Trigonal Au7Pt2 from first principles

Au7Pt2 was modelled from Au7Cu2 (P-31m) by replacing Cu by Ni, then replacing Ni by Pt.

r2SCAN: meta-GGA DFT (our DFT code), gave the structure
HSE06: hybrid DFT (our DFT code), relaxed for itself
PBEsol: plane-wave DFT (our DFT code), relaxed for itself
SevenNet-l3i5: machine-learned potential, relaxed for itself

Computing times, on virtual CPUs of a shared AMD EPYC server
Method | k-points | One run
r2SCAN (our DFT code) | 8×8×5 | 85 s on 1 CPU
r2SCAN (VASP) | 8×8×5 | not given
PBEsol (our DFT code) | 8×8×5 | 66 s on 1 CPU
OFR2 (VASP) | 8×8×5 | not given
r2SCAN (our DFT code, second run) | 8×8×5 | 44 s on 1 CPU
HSE06 (our DFT code) | 8×8×5 | 98 s on 12 CPUs
SevenNet-l3i5 | n/a | under 1 s on 1 CPU
One run is the wall time to compute the 9-atom cell from scratch, at fixed geometry with those k-points, plus any analysis of its bands, orbitals and charges, which differs between methods.

HSE06 tends to make a metal's bands too wide and its moments too large, so a GGA is often nearer to measurement. The density of states is a broadened average over interpolated bands, and can be 20% or more from the value at the Fermi level itself.

{"space_group": "P-31m (No. 162)", "abc_angstrom": [4.989, 4.989, 7.076], "angles": [90, 90, 120], "sites": [["Pt", "2c", 0.3333, 0.6667, 0], ["Au", "1a", 0, 0, 0], ["Au", "6k", 0, 0.335, 0.331]]}

Property | r2SCAN | HSE06 | PBEsol | SevenNet-l3i5
Formation energy (eV/atom) | 0.016 | 0.009 | 0.020 | 0.022
Volume per atom (Å³) | 16.95 | 16.94 | 16.51 | 17.40
Bulk modulus (GPa) | n/a | n/a | n/a | 156
Density of states at E_F (states/eV per atom) | 0.39 | 0.31 | 0.42 | n/a

It has no band gap in r2SCAN, and the states at the Fermi level are mainly Pt d and Au d. It has none in HSE06 either.

At 0 K, SevenNet-l3i5 finds no imaginary vibration in a supercell of 72 atoms.